Relaxed structures: Cd2SnGeAs4

In Cd2SnGeAs4, every Cd atom was replaced by Mg, Ca or Pb. Each began in the structure of Cd2SnGeAs4, and the atoms and the lattice relaxed within its symmetry.

Cd2SnGeAs4 (I-4), relaxed in TM (VASP):
{"group": "I-4", "cell": {"a": 6.04, "c": 11.561}, "sites": [["As", "8g", 0.2332, 0.2642, 0.3693], ["Cd", "2a", 0, 0, 0], ["Cd", "2d", 0, 0.5, 0.75], ["Ge", "2c", 0, 0.5, 0.25], ["Sn", "2b", 0, 0, 0.5]]}

Cd2SnGeAs4 (I-4), relaxed in HSE06 (VASP):
{"group": "I-4", "cell": {"a": 6.058, "c": 11.69}, "sites": [["As", "8g", 0.2319, 0.2635, 0.3696], ["Cd", "2a", 0, 0, 0], ["Cd", "2d", 0, 0.5, 0.75], ["Ge", "2c", 0, 0.5, 0.25], ["Sn", "2b", 0, 0, 0.5]]}

Mg2SnGeAs4 (I-4), relaxed in TM (VASP):
{"group": "I-4", "cell": {"a": 6.004, "c": 11.433}, "sites": [["As", "8g", 0.2353, 0.7377, 0.1307], ["Ge", "2c", 0, 0.5, 0.25], ["Mg", "2a", 0, 0, 0], ["Mg", "2d", 0, 0.5, 0.75], ["Sn", "2b", 0, 0, 0.5]]}

Ca2SnGeAs4 (I-4), unstable to distortion according to a learned potential, relaxed in PBEsol (our DFT code):
{"group": "I-4", "cell": {"a": 7.002, "c": 8.667}, "sites": [["As", "8g", 0.2008, 0.2626, 0.3685], ["Ca", "2a", 0, 0, 0], ["Ca", "2d", 0, 0.5, 0.75], ["Ge", "2c", 0, 0.5, 0.25], ["Sn", "2b", 0, 0, 0.5]]}

Ca2SnGeAs4 (I-4), unstable to distortion according to a learned potential, relaxed in TM (VASP) (doubtful: it relaxed to a cell whose proportions differ from the given one's by over 8%):
{"group": "I-4", "cell": {"a": 7.075, "c": 8.35}, "sites": [["As", "8g", 0.198, 0.2634, 0.3696], ["Ca", "2a", 0, 0, 0], ["Ca", "2d", 0, 0.5, 0.75], ["Ge", "2c", 0, 0.5, 0.25], ["Sn", "2b", 0, 0, 0.5]]}

Ca2SnGeAs4 (I-4), unstable to distortion according to a learned potential, relaxed in HSE06 (VASP):
{"group": "I-4", "cell": {"a": 6.947, "c": 9.204}, "sites": [["As", "8g", 0.1977, 0.2627, 0.3692], ["Ca", "2a", 0, 0, 0], ["Ca", "2d", 0, 0.5, 0.75], ["Ge", "2c", 0, 0.5, 0.25], ["Sn", "2b", 0, 0, 0.5]]}

Pb2SnGeAs4 (I-4), unstable to distortion according to a learned potential, relaxed in PBEsol (our DFT code) (doubtful: it relaxed to a cell whose proportions differ from the given one's by over 8%):
{"group": "I-4", "cell": {"a": 7.117, "c": 8.494}, "sites": [["As", "8g", 0.202, 0.2621, 0.366], ["Ge", "2c", 0, 0.5, 0.25], ["Pb", "2a", 0, 0, 0], ["Pb", "2d", 0, 0.5, 0.75], ["Sn", "2b", 0, 0, 0.5]]}

Pb2SnGeAs4 (I-4), unstable to distortion according to a learned potential, relaxed in TM (VASP) (doubtful: it relaxed to a cell whose proportions differ from the given one's by over 8%):
{"group": "I-4", "cell": {"a": 7.194, "c": 8.133}, "sites": [["As", "8g", 0.1985, 0.2633, 0.368], ["Ge", "2c", 0, 0.5, 0.25], ["Pb", "2a", 0, 0, 0], ["Pb", "2d", 0, 0.5, 0.75], ["Sn", "2b", 0, 0, 0.5]]}

Pb2SnGeAs4 (I-4), unstable to distortion according to a learned potential, relaxed in HSE06 (VASP):
{"group": "I-4", "cell": {"a": 7.053, "c": 9.133}, "sites": [["As", "8g", 0.1961, 0.2634, 0.3696], ["Ge", "2c", 0, 0.5, 0.25], ["Pb", "2a", 0, 0, 0], ["Pb", "2d", 0, 0.5, 0.75], ["Sn", "2b", 0, 0, 0.5]]}

Pb2SnGeAs4 (I-4), unstable to distortion according to a learned potential, relaxed in LDA (CP2K):
{"group": "I-4", "cell": {"a": 6.996, "c": 8.481}, "sites": [["As", "8g", 0.2052, 0.2614, 0.3657], ["Ge", "2c", 0, 0.5, 0.25], ["Pb", "2a", 0, 0, 0], ["Pb", "2d", 0, 0.5, 0.75], ["Sn", "2b", 0, 0, 0.5]]}

Mg2SnGeAs4 (I-4), held on the lattice of Cd2SnGeAs4, relaxed in r2SCAN (our DFT code):
{"group": "I-4", "cell": {"a": 6.059, "c": 11.678}, "sites": [["As", "8g", 0.2357, 0.7365, 0.1305], ["Ge", "2c", 0, 0.5, 0.25], ["Mg", "2a", 0, 0, 0], ["Mg", "2d", 0, 0.5, 0.75], ["Sn", "2b", 0, 0, 0.5]]}

Mg2SnGeAs4 (I-4), held on the lattice of Cd2SnGeAs4, relaxed in PBEsol (our DFT code):
{"group": "I-4", "cell": {"a": 6.02, "c": 11.67}, "sites": [["As", "8g", 0.2357, 0.7374, 0.1306], ["Ge", "2c", 0, 0.5, 0.25], ["Mg", "2a", 0, 0, 0], ["Mg", "2d", 0, 0.5, 0.75], ["Sn", "2b", 0, 0, 0.5]]}

Mg2SnGeAs4 (I-4), held on the lattice of Cd2SnGeAs4, relaxed in TM (VASP):
{"group": "I-4", "cell": {"a": 6.04, "c": 11.561}, "sites": [["As", "8g", 0.2353, 0.7369, 0.1307], ["Ge", "2c", 0, 0.5, 0.25], ["Mg", "2a", 0, 0, 0], ["Mg", "2d", 0, 0.5, 0.75], ["Sn", "2b", 0, 0, 0.5]]}

Mg2SnGeAs4 (I-4), held on the lattice of Cd2SnGeAs4, relaxed in HSE06 (VASP):
{"group": "I-4", "cell": {"a": 6.058, "c": 11.691}, "sites": [["As", "8g", 0.2358, 0.264, 0.3696], ["Ge", "2c", 0, 0.5, 0.25], ["Mg", "2a", 0, 0, 0], ["Mg", "2d", 0, 0.5, 0.75], ["Sn", "2b", 0, 0, 0.5]]}
